Ca3MgW4O16 (C2)

Ca3MgW4O16 was derived from MgMoO4 (P2/c) by replacing 75% of the Mg by Ca in an ordered pattern, then replacing Mo by W.

Method
VASP relaxed the cell in r2SCAN, with PBE PAW potentials (O, Mg, Ca_sv, W_sv), a 520 eV cutoff, Gaussian smearing of 0.02 eV. That geometry also served for the hybrid HSE06 (VASP). A copy was also relaxed with PBEsol (VASP).

Computing times, on virtual CPUs of a shared Intel Xeon server
Method | k-points | One run
r2SCAN (VASP) | 3×3×3 | not given
r2SCAN (GPAW) | 3×3×3 | 56 min on 8 CPUs
PBEsol (VASP) | 3×3×3 | not given
mBJ (VASP) | 3×3×3 | not given
mTASK (VASP) | 3×3×3 | not given
DD-PBE0 (VASP) | 2×2×2 | not given
HSE06 (VASP) | 2×2×2 | not given
HSE06+BSE (VASP) | 4×4×4 | not given
One run is the wall time to compute the 24-atom cell from scratch, at fixed geometry with those k-points, plus any analysis of its bands, orbitals and charges, which differs between methods. One run of DD-PBE0 (VASP) leaves out the run for its permittivity. The time of a method with +BSE in its name includes its semilocal bands and screening, but not the run whose gap it borrows.

Spin-orbit coupling is left out of the properties listed below, though the crystal holds W.

Properties
Property | r2SCAN | HSE06 | PBEsol
Band gap (eV) | 3.84 | 4.90 | 3.40
Formation energy (eV/atom) | −2.786 | n/a | −2.636
Volume per atom (Å³) | 12.50 | n/a | 12.39

In r2SCAN the gap is nearly direct; the valence edge is mainly O p; the conduction edge is mainly W d. Excitons were added by the Bethe-Salpeter equation (HSE06+BSE, in VASP), on r2SCAN bands moved rigidly to the gap of HSE06. In tests, such excitons' binding energies lay 10 to 90% above those of published calculations. The ions are held still. In a polar crystal their screening weakens the real binding, at times severalfold if it is well under 1 eV. The equation's k-mesh and limited bands can put its refractive index 5% off, or 10% near the absorption edge. HSE06's gap is often 1 to 3 eV too narrow in a wide-gap crystal, and about 1 eV in a thin film, which puts the excitons too low by as much, and an index up to 15% too high. In HSE06+BSE, the lowest direct exciton's binding energy is 1.40 eV, the lowest bright exciton's energy is 3.59 eV and the mean refractive index at 589 nm is 2.13. The binding energy counts from the smallest direct gap, and that exciton is dark or weak.

Stability
At 0 K, the machine-learned potential MACE-MPA-0 finds no imaginary vibration at the zone centre.

Structure
data_Ca3MgW4O16
_symmetry_space_group_name_H-M 'C2'
_symmetry_Int_Tables_number 5
_cell_length_a 10.078
_cell_length_b 11.637
_cell_length_c 7.022
_cell_angle_alpha 90
_cell_angle_beta 133.25
_cell_angle_gamma 90
loop_
_atom_site_label
_atom_site_fract_x
_atom_site_fract_y
_atom_site_fract_z
O1 0.3195 0.3165 0.3985
O2 0.2018 0.3105 0.6518
O3 0.0587 0.4328 0.8728
O4 0.4562 0.447 0.1578
O5 0.0051 0.6635 0.2068
O6 0.0044 0.1785 0.207
O7 0.2418 0.069 0.6954
O8 0.2474 0.085 0.28
Ca1 0.261 0.2754 0.0272
Ca2 0 0.4736 0.5
Mg1 0 0.9712 0.5
W1 0 0.5319 0
W2 0 0.0393 0
W3 0.2484 0.2138 0.506